Relaxed structures: Ga2Te3

In Ga2Te3, every Ga atom was replaced by Al or Sb. Each began in the structure of Ga2Te3, and the atoms and the lattice relaxed within its symmetry.

Ga2Te3 (I41md), relaxed in PBEsol (VASP):
{"group": "I4_1md", "cell": {"a": 7.652, "c": 11.743}, "sites": [["Ga", "8b", 0, 0.2316, 0.7496], ["Te", "4a", 0, 0, 0.3669], ["Te", "8b", 0, 0.2418, 0.9729]]}

Ga2Te3 (I41md), relaxed in r2SCAN (GPAW):
{"group": "I4_1md", "cell": {"a": 7.732, "c": 11.88}, "sites": [["Ga", "8b", 0, 0.2315, 0.7498], ["Te", "4a", 0, 0, 0.3709], ["Te", "8b", 0, 0.2461, 0.9708]]}

Al2Te3 (I41md), held on the lattice of Ga2Te3, relaxed in PBEsol (VASP):
{"group": "I4_1md", "cell": {"a": 7.653, "c": 11.745}, "sites": [["Al", "8b", 0, 0.2295, 0.7491], ["Te", "4a", 0, 0, 0.3674], ["Te", "8b", 0, 0.2404, 0.9733]]}

Al2Te3 (I41md), held on the lattice of Ga2Te3, relaxed in r2SCAN (GPAW):
{"group": "I4_1md", "cell": {"a": 7.732, "c": 11.88}, "sites": [["Al", "8b", 0, 0.2295, 0.7492], ["Te", "4a", 0, 0, 0.3718], ["Te", "8b", 0, 0.2451, 0.9709]]}
